BaAgPSe3 (P21/m)

This crystal was modelled from BaAgSbSe3 (P21/m) by replacing Sb by P.

How was it computed?
The geometry is from r2SCAN (our DFT code, 500 eV cutoff) under symmetry constraints. Values from PBEsol (our DFT code) and the machine-learned potential SevenNet-l3i5 follow a separate relaxation.

Computing times, on virtual CPUs of a shared AMD EPYC server
Method | k-points | One run
r2SCAN (our DFT code) | 4×8×4 | 2.3 min on 1 CPU
r2SCAN (VASP) | 4×8×4 | not given
PBEsol (our DFT code) | 4×8×4 | 83 s on 1 CPU
r2SCAN+SOC (our DFT code) | 4×8×4 | 2 min on 4 CPUs
HSE06 (VASP) | 4×8×4 | not given
SevenNet-l3i5 | n/a | under 1 s on 1 CPU
One run is the wall time to compute the 12-atom cell from scratch, at fixed geometry with those k-points, plus any analysis of its bands, orbitals and charges, which differs between methods. HSE06 (VASP) takes its exact exchange from every second k-point along each axis.

A machine-learned potential finds that this structure, once disturbed, distorts and gains at least 48 meV per atom. The formation energy's elemental references include orthorhombic P. The density of states is a broadened average over interpolated bands, and can be 20% or more from the value at the Fermi level itself.

What does the calculation predict?
Property | Method and value
Formation energy (eV/atom) | r2SCAN gives −0.748, PBEsol gives −0.670, SevenNet-l3i5 gives −0.662
Volume per atom (Å³) | r2SCAN gives 25.33, PBEsol gives 23.78, SevenNet-l3i5 gives 26.50
Density of states within 0.4 eV of E_F (states/eV per atom) | r2SCAN gives 0.12, PBEsol gives 0.10
Highest phonon at Γ (cm⁻¹) | PBEsol gives 319, SevenNet-l3i5 gives 347

It has no band gap in r2SCAN.

What is known of its stability?
At 0 K, PBEsol finds it unstable, with imaginary vibration at the zone centre (down to 133i cm⁻¹).

Where are the atoms?
The crystal is monoclinic (P21/m). Its primitive cell in POSCAR format:
BaAgPSe3
1.0
7.8524 0 -0.5074
0 4.1394 0
-2.8294 0 9.536
Se Ag P Ba
6 2 2 2
Direct
0.1029 0.75 0.3857
0.8971 0.25 0.6143
0.5409 0.75 0.3698
0.4591 0.25 0.6302
0.7181 0.75 0.9569
0.2819 0.25 0.0431
0.0949 0.75 0.1022
0.9051 0.25 0.8978
0.6919 0.75 0.6106
0.3081 0.25 0.3894
0.2554 0.75 0.789
0.7446 0.25 0.211